Tetragonal CdNiOS from first principles

CdNiOS was modelled from CdCoOS (P4/nmm) by replacing Co by Ni.

How was it computed?
We optimised the atoms and lattice with plane-wave r2SCAN in VASP, keeping the symmetry. For comparison we relaxed it with PBEsol (VASP) and the machine-learned potential CHGNet 0.3.0.

Computing times, on virtual CPUs of a shared AMD EPYC server
Method | k-points | One run
r2SCAN (VASP) | 10×10×5 | not given
PBEsol (VASP) | 10×10×5 | not given
v2-sregTM (VASP) | 10×10×5 | not given
MS2 (VASP) | 10×10×5 | not given
CHGNet 0.3.0 | n/a | under 1 s on 1 CPU
PBEsol+DMFT (w2dynamics) | 10×10×4 | 11 min on 8 CPUs
One run is the wall time to compute the 8-atom cell from scratch, at fixed geometry with those k-points, plus any analysis of its bands, orbitals and charges, which differs between methods. DMFT's k-points and times are for primitive cells, which can have fewer atoms, and one run covers its bands and all the iterations of its loop.

A machine-learned potential finds that this structure, once disturbed, distorts and gains at least 6 meV per atom. The properties listed below are for a state with no moment on Ni. The formation energy's elemental references include the S8 molecule. Optical values are for the mean permittivity over polarisations, from direct transitions, broadened by 0.1 eV or more, and lack excitons, local fields and phonons. They have a k-mesh of their own (16×16×8), which can leave them a few per cent off. Free electrons have Gaussian fillings of 0.2 eV here, and an assumed damping of 0.1 eV. In tests on known metals, the reflectance of orange or red light was typically 5 points off, but up to 30 in coloured ones such as copper and gold. In tests on known crystals, the index and extinction at 193 nm were typically 0.1 off, and at times 0.6. The density of states is a broadened average over interpolated bands, and can be 20% or more from the value at the Fermi level itself.

Where are the atoms?
{"space_group": "P4/nmm (No. 129, origin choice 1)", "abc_angstrom": [3.75, 3.75, 8.737], "angles": [90, 90, 90], "sites": [["O", "2a", 0, 0, 0], ["S", "2c", 0, 0.5, 0.3333], ["Ni", "2c", 0, 0.5, 0.0443], ["Cd", "2c", 0.5, 0, 0.3521]]}

What does the calculation predict?
Property | Method and value
Formation energy (eV/atom) | r2SCAN gives −0.667, PBEsol gives −0.530
Volume per atom (Å³) | r2SCAN gives 15.35, PBEsol gives 14.98, CHGNet 0.3.0 gives 16.48
Reflectance at 589 nm (%) | r2SCAN gives 32.0, PBEsol gives 31.4
Refractive index at 589 nm | r2SCAN gives 2.01, PBEsol gives 1.90
Extinction coefficient at 193 nm | r2SCAN gives 1.35, PBEsol gives 1.38
Density of states at E_F (states/eV per atom) | r2SCAN gives 0.51, PBEsol gives 0.52

It has no band gap in r2SCAN, and the states at the Fermi level are mainly Ni d. The hybrid HSE06 in the program VASP has no result, as it failed a test of convergence. Dynamical mean-field theory (PBEsol+DMFT in w2dynamics; U = 8.9 eV and J = 0.93 eV on Ni d; a static U of 8 eV on O p and 3 eV on S p) describes the paramagnet at 600 K. Such results depend on U and J, and a gap is typically 0.6 eV off. The paramagnet is an insulator, whose states are 41% Ni d just below the gap and 18% just above. It has a gap of about 0.7 eV and unscreened d moments of up to 1.7 μB.

What is known of its stability?
At 0 K, CHGNet 0.3.0 finds it unstable, with imaginary vibration at the zone centre (down to 42i cm⁻¹).